Relaxed structures: MgS

The crystal structure of MgS was changed from P42/mnm to zinc blende, P63mc or R3m. The composition was held, and the atoms and the lattice relaxed within each structure's symmetry.

MgS (P42/mnm), relaxed in r2SCAN (VASP):
{"group": "P4_2/mnm", "cell": {"a": 6.809, "c": 4.059}, "sites": [["Mg", "4f", 0.1731, 0.1731, 0], ["S", "4g", 0.1887, 0.8113, 0]]}

MgS (P42/mnm), relaxed in LDA (SIESTA):
{"group": "P4_2/mnm", "cell": {"a": 6.738, "c": 4.095}, "sites": [["Mg", "4f", 0.1749, 0.1749, 0], ["S", "4g", 0.1897, 0.8103, 0]]}

MgS (F-43m), relaxed in r2SCAN (VASP):
{"group": "F-43m", "cell": {"a": 5.653}, "sites": [["Mg", "4a", 0, 0, 0], ["S", "4c", 0.25, 0.25, 0.25]]}

MgS (F-43m), relaxed in LDA (SIESTA):
{"group": "F-43m", "cell": {"a": 5.639}, "sites": [["Mg", "4a", 0, 0, 0], ["S", "4c", 0.25, 0.25, 0.25]]}

MgS (P63mc), relaxed in LDA (SIESTA):
{"group": "P6_3mc", "cell": {"a": 3.996, "c": 19.435}, "sites": [["Mg", "2a", 0, 0, 0.0002], ["Mg", "2b", "1/3", "2/3", 0.1659], ["Mg", "2b", "1/3", "2/3", 0.833], ["S", "2a", 0, 0, 0.1255], ["S", "2b", "1/3", "2/3", 0.2917], ["S", "2b", "1/3", "2/3", 0.9588]]}

MgS (R3m), relaxed in r2SCAN (VASP):
{"group": "R3m", "cell": {"a": 4.014, "c": 77.661}, "sites": [["Mg", "3a", 0, 0, 0.0001], ["Mg", "3a", 0, 0, 0.1254], ["Mg", "3a", 0, 0, 0.2086], ["Mg", "3a", 0, 0, 0.2918], ["Mg", "3a", 0, 0, 0.3753], ["Mg", "3a", 0, 0, 0.7504], ["Mg", "3a", 0, 0, 0.8336], ["Mg", "3a", 0, 0, 0.9168], ["S", "3a", 0, 0, 0.0938], ["S", "3a", 0, 0, 0.177], ["S", "3a", 0, 0, 0.2602], ["S", "3a", 0, 0, 0.3436], ["S", "3a", 0, 0, 0.7188], ["S", "3a", 0, 0, 0.8021], ["S", "3a", 0, 0, 0.8853], ["S", "3a", 0, 0, 0.9685]]}

MgS (R3m), relaxed in LDA (SIESTA):
{"group": "R3m", "cell": {"a": 4.01, "c": 77.068}, "sites": [["Mg", "3a", 0, 0, 0], ["Mg", "3a", 0, 0, 0.1255], ["Mg", "3a", 0, 0, 0.2087], ["Mg", "3a", 0, 0, 0.2918], ["Mg", "3a", 0, 0, 0.3753], ["Mg", "3a", 0, 0, 0.7506], ["Mg", "3a", 0, 0, 0.8337], ["Mg", "3a", 0, 0, 0.9169], ["S", "3a", 0, 0, 0.0938], ["S", "3a", 0, 0, 0.177], ["S", "3a", 0, 0, 0.2601], ["S", "3a", 0, 0, 0.3435], ["S", "3a", 0, 0, 0.7188], ["S", "3a", 0, 0, 0.802], ["S", "3a", 0, 0, 0.8852], ["S", "3a", 0, 0, 0.9683]]}
